Relaxed structures: Ba3SnO

In Ba3SnO, a fraction x of the Sn atoms was replaced by Ge. Every composition used one cell of 10 atoms with 2 of these sites, and the atoms and the lattice relaxed.

Ba3SnO (Pm-3m), relaxed in PBEsol (GPAW):
{"group": "Pm-3m", "cell": {"a": 5.417}, "sites": [["Ba", "3c", 0, 0.5, 0.5], ["O", "1b", 0.5, 0.5, 0.5], ["Sn", "1a", 0, 0, 0]]}

Ba6SnGeO2 (Fm-3m), unstable to distortion according to a learned potential, relaxed in LDA (VASP):
{"group": "Fm-3m", "cell": {"a": 10.578}, "sites": [["Ba", "24d", 0, 0.25, 0.25], ["Ge", "4a", 0, 0, 0], ["O", "8c", 0.25, 0.25, 0.25], ["Sn", "4b", 0, 0, 0.5]]}

Ba6SnGeO2 (Fm-3m), unstable to distortion according to a learned potential, relaxed in AM05 (SIESTA):
{"group": "Fm-3m", "cell": {"a": 10.788}, "sites": [["Ba", "24d", 0, 0.25, 0.25], ["Ge", "4a", 0, 0, 0], ["O", "8c", 0.25, 0.25, 0.25], ["Sn", "4b", 0, 0, 0.5]]}

Ba3GeO (Pm-3m), relaxed in PBEsol (GPAW):
{"group": "Pm-3m", "cell": {"a": 5.336}, "sites": [["Ba", "3c", 0, 0.5, 0.5], ["Ge", "1a", 0, 0, 0], ["O", "1b", 0.5, 0.5, 0.5]]}

Ba3GeO (Pm-3m), relaxed in AM05 (SIESTA):
{"group": "Pm-3m", "cell": {"a": 5.352}, "sites": [["Ba", "3c", 0, 0.5, 0.5], ["Ge", "1a", 0, 0, 0], ["O", "1b", 0.5, 0.5, 0.5]]}
